Relaxed structures: WS2

Sheets with different numbers of (0001) layers were taken from layered WS2, stacked as in the bulk. Each sheet stands free in vacuum, and its atoms and in-plane lattice relaxed.

A sheet of WS2 (P63/mmc), 1 layer, relaxed in r2SCAN+rVV10 (VASP):
3
Lattice="3.1729 0 0 -1.5864 2.7478 0 0 0 16.1555" pbc="T T F"
S 0 1.832 6.514
W 1.586 0.916 8.078
S 0 1.832 9.641

A sheet of WS2 (P63/mmc), 2 layers, relaxed in r2SCAN+rVV10 (VASP):
6
Lattice="3.1729 0 0 -1.5865 2.7478 0 0 0 22.3546" pbc="T T F"
S 0 1.832 6.479
W 1.586 0.916 8.042
S 0 1.832 9.606
S 1.586 0.916 12.749
W 0 1.832 14.312
S 1.586 0.916 15.876

A sheet of WS2 (P63/mmc), 3 layers, relaxed in r2SCAN+rVV10 (VASP):
9
Lattice="3.1728 0 0 -1.5864 2.7477 0 0 0 28.5536" pbc="T T F"
S 0 1.832 6.44
W 1.586 0.916 8.004
S 0 1.832 9.568
S 1.586 0.916 12.713
W 0 1.832 14.277
S 1.586 0.916 15.841
S 0 1.832 18.986
W 1.586 0.916 20.55
S 0 1.832 22.113

A sheet of WS2 (P63/mmc), 5 layers, relaxed in r2SCAN+rVV10 (VASP):
15
Lattice="3.1731 0 0 -1.5866 2.748 0 0 0 40.9517" pbc="T T F"
S 0 1.832 6.428
W 1.587 0.916 7.991
S 0 1.832 9.555
S 1.587 0.916 12.678
W 0 1.832 14.241
S 1.587 0.916 15.805
S 0 1.832 18.912
W 1.587 0.916 20.476
S 0 1.832 22.039
S 1.587 0.916 25.147
W 0 1.832 26.711
S 1.587 0.916 28.274
S 0 1.832 31.397
W 1.587 0.916 32.961
S 0 1.832 34.524
